Relaxed structures: CrMn3Ni2

Biaxial strain was applied to CrMn3Ni2 in the (001) plane. Positive strain is tensile. Indices refer to the conventional cell of the ordered crystal (Amm2). The atoms and the rest of the lattice relaxed, so that the only stress is the imposed one.

CrMn3Ni2 (Amm2), relaxed in r2SCAN (VASP):
{"group": "Amm2", "cell": {"a": 4.028, "b": 2.415, "c": 12.986}, "sites": [["Cr", "2a", 0, 0, 0.0004], ["Mn", "2a", 0, 0, 0.3328], ["Mn", "2a", 0, 0, 0.6654], ["Mn", "2b", 0.5, 0, 0.5637], ["Ni", "2b", 0.5, 0, 0.2253], ["Ni", "2b", 0.5, 0, 0.8923]]}

CrMn3Ni2 (Amm2), relaxed in WC (GPAW):
{"group": "Amm2", "cell": {"a": 4.014, "b": 2.434, "c": 12.945}, "sites": [["Cr", "2a", 0, 0, 0.0012], ["Mn", "2a", 0, 0, 0.3335], ["Mn", "2a", 0, 0, 0.6668], ["Mn", "2b", 0.5, 0, 0.5624], ["Ni", "2b", 0.5, 0, 0.2244], ["Ni", "2b", 0.5, 0, 0.8916]]}

CrMn3Ni2 (Amm2), relaxed in r2SCAN+rVV10 (VASP):
{"group": "Amm2", "cell": {"a": 4.018, "b": 2.411, "c": 12.953}, "sites": [["Cr", "2a", 0, 0, 0.9996], ["Mn", "2a", 0, 0, 0.3343], ["Mn", "2a", 0, 0, 0.6672], ["Mn", "2b", 0.5, 0, 0.4364], ["Ni", "2b", 0.5, 0, 0.1078], ["Ni", "2b", 0.5, 0, 0.7747]]}

CrMn3Ni2 (Amm2), relaxed in rMS-RPBEl (VASP):
{"group": "Amm2", "cell": {"a": 4.028, "b": 2.42, "c": 12.953}, "sites": [["Cr", "2a", 0, 0, 0.9992], ["Mn", "2a", 0, 0, 0.3343], ["Mn", "2a", 0, 0, 0.667], ["Mn", "2b", 0.5, 0, 0.4366], ["Ni", "2b", 0.5, 0, 0.108], ["Ni", "2b", 0.5, 0, 0.775]]}

CrMn3Ni2 (Amm2), +0.8% biaxial strain in the (001) plane, relaxed in r2SCAN (VASP):
{"group": "Amm2", "cell": {"a": 4.06, "b": 2.435, "c": 12.892}, "sites": [["Cr", "2a", 0, 0, 0.001], ["Mn", "2a", 0, 0, 0.3333], ["Mn", "2a", 0, 0, 0.666], ["Mn", "2b", 0.5, 0, 0.5631], ["Ni", "2b", 0.5, 0, 0.2248], ["Ni", "2b", 0.5, 0, 0.8918]]}

CrMn3Ni2 (Amm2), +0.8% biaxial strain in the (001) plane, relaxed in PBEsol (VASP):
{"group": "Amm2", "cell": {"a": 4.034, "b": 2.44, "c": 12.818}, "sites": [["Cr", "2a", 0, 0, 0.0016], ["Mn", "2a", 0, 0, 0.3338], ["Mn", "2a", 0, 0, 0.6671], ["Mn", "2b", 0.5, 0, 0.562], ["Ni", "2b", 0.5, 0, 0.2241], ["Ni", "2b", 0.5, 0, 0.8914]]}

CrMn3Ni2 (Amm2), +1.6% biaxial strain in the (001) plane, relaxed in r2SCAN (VASP):
{"group": "Amm2", "cell": {"a": 4.092, "b": 2.454, "c": 12.802}, "sites": [["Cr", "2a", 0, 0, 0.0015], ["Mn", "2a", 0, 0, 0.3337], ["Mn", "2a", 0, 0, 0.6665], ["Mn", "2b", 0.5, 0, 0.5625], ["Ni", "2b", 0.5, 0, 0.2243], ["Ni", "2b", 0.5, 0, 0.8914]]}

CrMn3Ni2 (Amm2), +1.6% biaxial strain in the (001) plane, relaxed in PBEsol (VASP):
{"group": "Amm2", "cell": {"a": 4.066, "b": 2.46, "c": 12.729}, "sites": [["Cr", "2a", 0, 0, 0.002], ["Mn", "2a", 0, 0, 0.3343], ["Mn", "2a", 0, 0, 0.6677], ["Mn", "2b", 0.5, 0, 0.5614], ["Ni", "2b", 0.5, 0, 0.2236], ["Ni", "2b", 0.5, 0, 0.8909]]}

CrMn3Ni2 (Amm2), +2.4% biaxial strain in the (001) plane, relaxed in r2SCAN (VASP):
{"group": "Amm2", "cell": {"a": 4.124, "b": 2.474, "c": 12.711}, "sites": [["Cr", "2a", 0, 0, 0.002], ["Mn", "2a", 0, 0, 0.3344], ["Mn", "2a", 0, 0, 0.6671], ["Mn", "2b", 0.5, 0, 0.5618], ["Ni", "2b", 0.5, 0, 0.2237], ["Ni", "2b", 0.5, 0, 0.8909]]}

CrMn3Ni2 (Amm2), +2.4% biaxial strain in the (001) plane, relaxed in PBEsol (VASP):
{"group": "Amm2", "cell": {"a": 4.098, "b": 2.479, "c": 12.638}, "sites": [["Cr", "2a", 0, 0, 0.0025], ["Mn", "2a", 0, 0, 0.3348], ["Mn", "2a", 0, 0, 0.6682], ["Mn", "2b", 0.5, 0, 0.5607], ["Ni", "2b", 0.5, 0, 0.2232], ["Ni", "2b", 0.5, 0, 0.8905]]}

CrMn3Ni2 (Amm2), +2.4% biaxial strain in the (001) plane, relaxed in WC (GPAW):
{"group": "Amm2", "cell": {"a": 4.111, "b": 2.492, "c": 12.673}, "sites": [["Cr", "2a", 0, 0, 0.0025], ["Mn", "2a", 0, 0, 0.335], ["Mn", "2a", 0, 0, 0.6683], ["Mn", "2b", 0.5, 0, 0.5606], ["Ni", "2b", 0.5, 0, 0.2231], ["Ni", "2b", 0.5, 0, 0.8904]]}

CrMn3Ni2 (Amm2), +2.4% biaxial strain in the (001) plane, relaxed in r2SCAN+rVV10 (VASP):
{"group": "Amm2", "cell": {"a": 4.115, "b": 2.469, "c": 12.681}, "sites": [["Cr", "2a", 0, 0, 0.002], ["Mn", "2a", 0, 0, 0.3343], ["Mn", "2a", 0, 0, 0.6673], ["Mn", "2b", 0.5, 0, 0.5617], ["Ni", "2b", 0.5, 0, 0.2237], ["Ni", "2b", 0.5, 0, 0.8908]]}

CrMn3Ni2 (Amm2), +2.4% biaxial strain in the (001) plane, relaxed in rMS-RPBEl (VASP):
{"group": "Amm2", "cell": {"a": 4.124, "b": 2.48, "c": 12.709}, "sites": [["Cr", "2a", 0, 0, 0.0021], ["Mn", "2a", 0, 0, 0.334], ["Mn", "2a", 0, 0, 0.6666], ["Mn", "2b", 0.5, 0, 0.5622], ["Ni", "2b", 0.5, 0, 0.2239], ["Ni", "2b", 0.5, 0, 0.8911]]}

CrMn3Ni2 (Amm2), +2.4% biaxial strain in the (001) plane, other dimensions held, relaxed in r2SCAN (VASP):
{"group": "Amm2", "cell": {"a": 4.124, "b": 2.474, "c": 12.985}, "sites": [["Cr", "2a", 0, 0, 0.0014], ["Mn", "2a", 0, 0, 0.3336], ["Mn", "2a", 0, 0, 0.6658], ["Mn", "2b", 0.5, 0, 0.5631], ["Ni", "2b", 0.5, 0, 0.2243], ["Ni", "2b", 0.5, 0, 0.8917]]}

CrMn3Ni2 (Amm2), +2.4% biaxial strain in the (001) plane, other dimensions held, relaxed in PBEsol (VASP):
{"group": "Amm2", "cell": {"a": 4.098, "b": 2.479, "c": 12.908}, "sites": [["Cr", "2a", 0, 0, 0.0019], ["Mn", "2a", 0, 0, 0.3341], ["Mn", "2a", 0, 0, 0.6671], ["Mn", "2b", 0.5, 0, 0.562], ["Ni", "2b", 0.5, 0, 0.2236], ["Ni", "2b", 0.5, 0, 0.8912]]}
